Ti4S3Se3Te2 (P3m1)

This crystal was derived from Sn4S3Se3Te2 (P3m1; itself made from SnS2 by substitution) by replacing Sn by Ti.

We optimised the atoms and lattice with plane-wave rVV10 in our DFT code, keeping the symmetry. We then ran the hybrid HSE06 (our DFT code) on the result. For comparison we relaxed it with r2SCAN+rVV10 (our DFT code).

Computing times, on virtual CPUs of a shared AMD EPYC server
Method | k-points | One run
rVV10 (our DFT code) | 9×9×1 | 28 s on 1 CPU
v2-sregTM (VASP) | 9×9×1 | not given
r2SCAN+rVV10 (our DFT code) | 9×9×1 | 25 s on 1 CPU
HISS (our DFT code) | 9×9×1 | 79 s on 4 CPUs
HSE06 (our DFT code) | 9×9×1 | 77 s on 4 CPUs
One run is the wall time to compute the 12-atom cell from scratch, at fixed geometry with those k-points, plus any analysis of its bands, orbitals and charges, which differs between methods.

The formation energy's elemental references include the S8 molecule. HSE06 tends to make a metal's bands too wide and its moments too large, so a GGA is often nearer to measurement. The density of states is a broadened average over interpolated bands, and can be 20% or more from the value at the Fermi level itself. The geometry comes from the rVV10 functional, which tends to make lattice constants too large, by up to about 3%.

The crystal is trigonal (P3m1). Its primitive cell in fractional coordinates:
a, b, c = 3.576, 3.576, 25.085 Å; α, β, γ = 90°, 90°, 120°
S 0.6667 0.3333 0.3868
S 0.6667 0.3333 0.8618
S 0.3333 0.6667 0.6246
Se 0 0 0.9831
Se 0 0 0.5082
Se 0 0 0.7454
Ti 0.3333 0.6667 0.3374
Ti 0.6667 0.3333 0.0422
Ti 0.3333 0.6667 0.8095
Ti 0.6667 0.3333 0.5725
Te 0.3333 0.6667 0.1181
Te 0 0 0.2604

Property | rVV10 | HSE06 | r2SCAN+rVV10
Formation energy (eV/atom) | −1.105 | n/a | −1.293
Volume per atom (Å³) | 23.16 | n/a | 22.71
Bulk modulus (GPa) | 35 | n/a | 34
Density of states within 0.4 eV of E_F (states/eV per atom) | 0.51 | 0.32 | 0.41
Shear modulus (GPa) | 17 | n/a | 20
Highest phonon at Γ (cm⁻¹) | 338 | n/a | 359

It has no band gap in rVV10, and the states at the Fermi level are mainly Ti d. It has none in HISS or HSE06 either.

At 0 K, rVV10 finds no imaginary vibration at the zone centre.